Relaxed structures: CaLa2Zn

In CaLa2Zn, a fraction x of the La atoms was replaced by Pr. Every composition used one cell of 8 atoms with 4 of these sites, and the atoms and the lattice relaxed.

CaLa2Zn (P4/mmm), relaxed in rVV10+U (our DFT code):
{"group": "P4/mmm", "cell": {"a": 3.87, "c": 8.83}, "sites": [["Ca", "1a", 0, 0, 0], ["La", "2h", 0.5, 0.5, 0.3024], ["Zn", "1b", 0, 0, 0.5]]}

CaLa2Zn (P4/mmm), relaxed in OFR2 (VASP):
{"group": "P4/mmm", "cell": {"a": 3.82, "c": 8.899}, "sites": [["Ca", "1a", 0, 0, 0], ["La", "2h", 0.5, 0.5, 0.3145], ["Zn", "1b", 0, 0, 0.5]]}

CaLa2Zn (P4/mmm), relaxed in r2SCAN (our DFT code):
{"group": "P4/mmm", "cell": {"a": 3.867, "c": 9.068}, "sites": [["Ca", "1a", 0, 0, 0], ["La", "2h", 0.5, 0.5, 0.3159], ["Zn", "1b", 0, 0, 0.5]]}
